Al2P4N3As3 (Amm2)

Al2P4N3As3 was derived from Ga2B4N3As3 (Amm2; itself made from BN by substitution) by replacing Ga by Al, then replacing B by P.

Method
The geometry is from r2SCAN+D3(BJ) (our DFT code, 500 eV cutoff) under symmetry constraints. Single-point runs followed with the hybrid HSE06+D3(BJ) (our DFT code).

Computing times, on virtual CPUs of a shared AMD EPYC server
Method | k-points | One run
r2SCAN+D3(BJ) (our DFT code) | 11×11×5 | 4 min on 1 CPU
r2SCAN+D3(BJ) (GPAW) | 11×11×5 | not given
HSE06+D3(BJ) (our DFT code) | 10×10×5 | 4.3 min on 12 CPUs
HSE12s+SOC (our DFT code) | 6×6×3 | 8.5 min on 12 CPUs
One run is the wall time to compute the 12-atom cell from scratch, at fixed geometry with those k-points, plus any analysis of its bands, orbitals and charges, which differs between methods.

An atom moved by 1.0 Å as the cell relaxed, so its bonds may not be those that it was built with. The cell's proportions changed by 87% as it relaxed. A machine-learned potential finds that this structure, once disturbed, distorts and gains at least 279 meV per atom. The formation energy's elemental references include orthorhombic P. HSE06+D3(BJ) tends to make a metal's bands too wide and its moments too large, so a GGA is often nearer to measurement. The density of states is a broadened average over interpolated bands, and can be 20% or more from the value at the Fermi level itself.

Properties
Property | Method and value
Formation energy (eV/atom) | r2SCAN+D3(BJ) gives 0.096
Volume per atom (Å³) | r2SCAN+D3(BJ) gives 17.41
Density of states within 0.4 eV of E_F (states/eV per atom) | r2SCAN+D3(BJ) gives 0.22, HSE06+D3(BJ) gives 0.18

It has no band gap in r2SCAN+D3(BJ). It has none in HSE06+D3(BJ) either. With 14×14×7 k-points in place of 11×11×5, r2SCAN+D3(BJ) gives a density of states within 0.4 eV of E_F of 0.25 states/eV per atom.

Stability
In r2SCAN+D3(BJ) it is unstable against its elements.

Structure
The crystal is orthorhombic (Amm2). Its primitive cell in extended XYZ format, in Å:
12
Lattice="0 3.3667 0 0 -1.6833 -12.0518 -5.1477 0 0" pbc="T T T"
P -2.574 0 -0.34
P 0 0 -0.357
P -2.574 0 -9.994
P -2.574 1.683 -4.811
N -2.574 1.683 -10.711
N 0 1.683 -4.651
N 0 0 -2.019
Al 0 0 -5.462
Al 0 1.683 -2.779
As 0 0 -10.793
As -2.574 0 -6.431
As -2.574 1.683 -1.911